Relaxed structures: BaAu2O4

In BaAu2O4, every Au atom was replaced by Al, Ga, Y or In. Each began in the structure of BaAu2O4, and the atoms and the lattice relaxed within its symmetry.

BaAu2O4 (I41/a), relaxed in rev-vdW-DF2 (VASP):
{"group": "I4_1/a", "origin": 2, "cell": {"a": 6.451, "c": 10.341}, "sites": [["Au", "8c", 0, 0, 0], ["Ba", "4b", 0, 0.25, 0.625], ["O", "16f", 0.1484, 0.0189, 0.8283]]}

BaAu2O4 (I41/a), relaxed in HSE06 (our DFT code):
{"group": "I4_1/a", "origin": 2, "cell": {"a": 6.484, "c": 10.192}, "sites": [["Au", "8c", 0, 0, 0], ["Ba", "4b", 0, 0.25, 0.625], ["O", "16f", 0.1502, 0.0125, 0.8298]]}

BaAl2O4 (I41/a), unstable to distortion according to a learned potential, relaxed in r2SCAN (our DFT code):
{"group": "I4_1/a", "origin": 2, "cell": {"a": 6.277, "c": 9.363}, "sites": [["Al", "8c", 0, 0, 0], ["Ba", "4b", 0, 0.25, 0.625], ["O", "16f", 0.116, 0.4842, 0.1818]]}

BaAl2O4 (I41/a), unstable to distortion according to a learned potential, relaxed in PBEsol (our DFT code):
{"group": "I4_1/a", "origin": 2, "cell": {"a": 6.234, "c": 9.377}, "sites": [["Al", "8c", 0, 0, 0], ["Ba", "4b", 0, 0.25, 0.625], ["O", "16f", 0.1122, 0.4864, 0.1837]]}

BaAl2O4 (I41/a), unstable to distortion according to a learned potential, relaxed in r2SCAN+D3(BJ)-ATM (our DFT code):
{"group": "I4_1/a", "origin": 2, "cell": {"a": 6.253, "c": 9.36}, "sites": [["Al", "8c", 0, 0, 0], ["Ba", "4b", 0, 0.25, 0.625], ["O", "16f", 0.1156, 0.4848, 0.1818]]}

BaAl2O4 (I41/a), unstable to distortion according to a learned potential, relaxed in HSE06 (our DFT code):
{"group": "I4_1/a", "origin": 2, "cell": {"a": 6.282, "c": 9.3}, "sites": [["Al", "8c", 0, 0, 0], ["Ba", "4b", 0, 0.25, 0.625], ["O", "16f", 0.1116, 0.4829, 0.1843]]}

BaAl2O4 (I41/a), unstable to distortion according to a learned potential, relaxed in HISS+SOC (our DFT code):
{"group": "I4_1/a", "origin": 2, "cell": {"a": 6.259, "c": 9.272}, "sites": [["Al", "8c", 0, 0, 0], ["Ba", "4b", 0, 0.25, 0.625], ["O", "16f", 0.1121, 0.4823, 0.1838]]}

BaGa2O4 (I41/a), unstable to distortion according to a learned potential, relaxed in PBEsol (our DFT code):
{"group": "I4_1/a", "origin": 2, "cell": {"a": 6.284, "c": 9.804}, "sites": [["Ba", "4b", 0, 0.25, 0.625], ["Ga", "8c", 0, 0, 0], ["O", "16f", 0.1194, 0.4991, 0.1809]]}

BaGa2O4 (I41/a), unstable to distortion according to a learned potential, relaxed in r2SCAN+D3(BJ)-ATM (our DFT code):
{"group": "I4_1/a", "origin": 2, "cell": {"a": 6.304, "c": 9.784}, "sites": [["Ba", "4b", 0, 0.25, 0.625], ["Ga", "8c", 0, 0, 0], ["O", "16f", 0.1203, 0.4966, 0.1801]]}

BaGa2O4 (I41/a), unstable to distortion according to a learned potential, relaxed in HSE06 (our DFT code):
{"group": "I4_1/a", "origin": 2, "cell": {"a": 6.353, "c": 9.718}, "sites": [["Ba", "4b", 0, 0.25, 0.625], ["Ga", "8c", 0, 0, 0], ["O", "16f", 0.1154, 0.4936, 0.1831]]}

BaGa2O4 (I41/a), unstable to distortion according to a learned potential, relaxed in HISS+SOC (our DFT code):
{"group": "I4_1/a", "origin": 2, "cell": {"a": 6.321, "c": 9.667}, "sites": [["Ba", "4b", 0, 0.25, 0.625], ["Ga", "8c", 0, 0, 0], ["O", "16f", 0.1154, 0.4921, 0.1828]]}

BaY2O4 (started in Fd-3m), relaxed in HISS+SOC (our DFT code):
{"group": "I4_1/amd", "origin": 2, "cell": {"a": 7.013, "c": 9.921}, "sites": [["Ba", "4a", 0, 0.25, 0.875], ["O", "16h", 0, 0.0411, 0.2706], ["Y", "8d", 0, 0, 0.5]]}

BaIn2O4 (I41/amd), relaxed in rev-vdW-DF2 (VASP):
{"group": "I4_1/amd", "origin": 2, "cell": {"a": 6.861, "c": 9.698}, "sites": [["Ba", "4b", 0, 0.25, 0.375], ["In", "8c", 0, 0, 0], ["O", "16h", 0, 0.0421, 0.771]]}

BaIn2O4 (I41/amd), relaxed in r2SCAN+D3(BJ)-ATM (our DFT code):
{"group": "I4_1/amd", "origin": 2, "cell": {"a": 6.811, "c": 9.637}, "sites": [["Ba", "4a", 0, 0.25, 0.875], ["In", "8d", 0, 0, 0.5], ["O", "16h", 0, 0.0433, 0.2717]]}

BaIn2O4 (I41/amd), relaxed in HSE06 (our DFT code):
{"group": "I4_1/amd", "origin": 2, "cell": {"a": 6.813, "c": 9.63}, "sites": [["Ba", "4b", 0, 0.25, 0.375], ["In", "8c", 0, 0, 0], ["O", "16h", 0, 0.0434, 0.7716]]}

BaIn2O4 (I41/amd), relaxed in HISS+SOC (our DFT code):
{"group": "I4_1/amd", "origin": 2, "cell": {"a": 6.774, "c": 9.577}, "sites": [["Ba", "4b", 0, 0.25, 0.375], ["In", "8c", 0, 0, 0], ["O", "16h", 0, 0.0443, 0.7721]]}

BaIn2O4 (I41/amd), held on the lattice of BaAu2O4, relaxed in r2SCAN (our DFT code):
{"group": "I4_1/amd", "origin": 2, "cell": {"a": 6.472, "c": 10.27}, "sites": [["Ba", "4a", 0, 0.25, 0.875], ["In", "8d", 0, 0, 0.5], ["O", "16h", 0, 0.0295, 0.2827]]}

BaIn2O4 (I41/amd), held on the lattice of BaAu2O4, relaxed in PBEsol (our DFT code):
{"group": "I4_1/amd", "origin": 2, "cell": {"a": 6.42, "c": 10.231}, "sites": [["Ba", "4a", 0, 0.25, 0.875], ["In", "8d", 0, 0, 0.5], ["O", "16h", 0, 0.0269, 0.283]]}

BaIn2O4 (I41/amd), held on the lattice of BaAu2O4, relaxed in r2SCAN+D3(BJ)-ATM (our DFT code):
{"group": "I4_1/amd", "origin": 2, "cell": {"a": 6.447, "c": 10.263}, "sites": [["Ba", "4a", 0, 0.25, 0.875], ["In", "8d", 0, 0, 0.5], ["O", "16h", 0, 0.0286, 0.2832]]}

BaIn2O4 (I41/amd), held on the lattice of BaAu2O4, relaxed in HSE06 (our DFT code):
{"group": "I4_1/amd", "origin": 2, "cell": {"a": 6.483, "c": 10.193}, "sites": [["Ba", "4a", 0, 0.25, 0.875], ["In", "8d", 0, 0, 0.5], ["O", "16h", 0, 0.0312, 0.2812]]}

BaIn2O4 (I41/amd), held on the lattice of BaAu2O4, relaxed in HISS+SOC (our DFT code):
{"group": "I4_1/amd", "origin": 2, "cell": {"a": 6.452, "c": 10.139}, "sites": [["Ba", "4a", 0, 0.25, 0.875], ["In", "8d", 0, 0, 0.5], ["O", "16h", 0, 0.0322, 0.2817]]}
